Crystal record: Mg4MnNi (P6222)

The starting structure is that of Mg4NiCu (P6222), with Cu replaced by Mn.

Method
VASP relaxed the atoms and the lattice in PBE, with PBE PAW potentials (Mg, Mn_pv, Ni_pv), a 520 eV cutoff, Gaussian smearing of 0.1 eV and 6×6×2 k-points along the computed cell's own vectors. The spins are collinear and spin–orbit coupling is left out, so no moment has an orbital part. An atom's moment is the part within a sphere round it, so the atoms' moments needn't add up to the cell's. In a test, such moments on V to Ni lay typically 0.2 to 0.4 μB from measured ordered moments. In a test, a search of spin orders like the one below ended with antiparallel spins for three in four known antiferromagnets, and with parallel ones for seven in eight ferromagnets.

Computing times, on virtual CPUs of a shared server
Method | k-points | Work | Runs | Total CPU time
PBE (VASP) | 6×6×2 | 1 cell of 18 atoms, relaxed | 6 | 1.7 h
A total includes any relaxation, mostly from another method's geometry, and further runs for band edges, spin states, other properties or references, whose cells and meshes can differ.

The PBE formation energy is against the pure elements, each relaxed by the same method, and has no fitted corrections. In a test on known compounds, such values lay typically 0.05 eV per atom from measured enthalpies, and over 0.18 in one case of ten.

Results
Net spin moment of the 18-atom cell: PBE gives 11.22 μB
Formation energy: PBE gives 0.047 eV/atom
Volume: PBE gives 18.50 Å³ per atom

In PBE the state given has parallel spins, and no gap or one of under 0.1 eV. Its spins started with sizes of 4 μB on Mn and 1.5 μB on Ni. The crystal was first relaxed from a start with parallel spins, and one other pattern of signs was then tried at that geometry. The first state is the one given. The other had antiparallel spins that don't cancel, with a net moment of 3.65 μB for this cell, and lay 9 meV per atom of Mn above it. So small a difference leaves the true order open. The relaxation kept the symmetry of the atoms and their starting spins. Any distortions of under 0.02 Å were then averaged out.

As the formation energy is positive, the crystal is unstable against its elements in this method.

Structure
The crystal is hexagonal (P6222). Its 18-atom cell in extended XYZ format, in Å:
18
Lattice="5.2396 0 0 -2.6198 4.5376 0 0 0 14.0051" pbc="T T T"
Mg 2.62 3.086 0
Mg 1.257 0.726 9.337
Mg 3.982 0.726 4.668
Mg 0 1.452 0
Mg 1.363 3.812 9.337
Mg -1.363 3.812 4.668
Mg 2.62 0 12.476
Mg -1.31 2.269 7.808
Mg 1.31 2.269 3.14
Mg 2.62 0 1.529
Mg 1.31 2.269 6.197
Mg -1.31 2.269 10.866
Mn 2.62 0 7.003
Mn -1.31 2.269 2.334
Mn 1.31 2.269 11.671
Ni 0 0 7.003
Ni 0 0 2.334
Ni 0 0 11.671

Spin moments in μB, in the same order of atoms:
PBE: −0.02 −0.02 −0.02 −0.02 −0.02 −0.02 −0.01 −0.01 −0.01 −0.01 −0.01 −0.01 3.46 3.46 3.46 0.33 0.33 0.33